Crystal record: TiYSc2O6 (R32)

TiYSc2O6 was derived from LaYSc2O6 (R32; itself made from LaAlO3 by substitution) by replacing La by Ti.

r2SCAN: meta-GGA DFT (VASP), gave the structure
PBE: plane-wave DFT (VASP), relaxed for itself
SevenNet-l3i5+D3(BJ): machine-learned potential, relaxed for itself
SCAN: meta-GGA DFT (VASP), at the r2SCAN geometry

Computing times, on virtual CPUs of a shared server
Method | k-points | One run
r2SCAN (VASP) | 6×6×6 | not given
r2SCAN (GPAW) | 6×6×6 | 8.3 min on 8 CPUs
PBE (VASP) | 6×6×6 | not given
SCAN (VASP) | 6×6×6 | not given
HSE06 (VASP) | 3×3×3 | not given
SevenNet-l3i5+D3(BJ) | n/a | under 1 s on 1 CPU
One run is the wall time to compute the 10-atom cell from scratch, at fixed geometry with those k-points, plus any analysis of its bands, orbitals and charges, which differs between methods.

A machine-learned potential finds that this structure, once disturbed, distorts and gains at least 123 meV per atom. The last r2SCAN run on this cell left a force of 0.39 eV/Å and a stress of 1.0 GPa, so it isn't at rest in the electronic state that this run found. The spins were started parallel, and another order may lie lower.

The crystal is trigonal (R32). Its primitive cell in extended XYZ format, in Å:
10
Lattice="2.7738 1.6015 4.5973 -2.7738 1.6015 4.5973 0 -3.203 4.5973" pbc="T T T"
O 1.71 -0.24 4.597
O -1.063 -1.361 4.597
O -0.647 1.601 4.597
O 0.97 1.68 6.896
O -1.94 0 6.896
O 0.97 -1.68 6.896
Sc 0 0 10.293
Sc 0 0 3.499
Y 0 0 0
Ti 0 0 6.896

Y has 3 O at 2.13 Å; Sc has 6 O at 2.05 to 2.17 Å; Ti has 3 O at 1.94 Å.

At 0 K, SevenNet-l3i5+D3(BJ) finds it unstable, with imaginary vibration at the zone centre (down to 220i cm⁻¹).

Property | r2SCAN | PBE | SevenNet-l3i5+D3(BJ) | SCAN
Band gap (eV) | 0.00 | n/a | n/a | 0.86
Formation energy (eV/atom) | −3.467 | −3.162 | −3.244 | n/a
Spin moment per atom (μB) | 0.10 | 0.10 | n/a | 0.10
Volume per atom (Å³) | 12.25 | 12.49 | 12.12 | n/a

It has no band gap in r2SCAN. In GPAW, r2SCAN gives a band gap of 0.79 eV.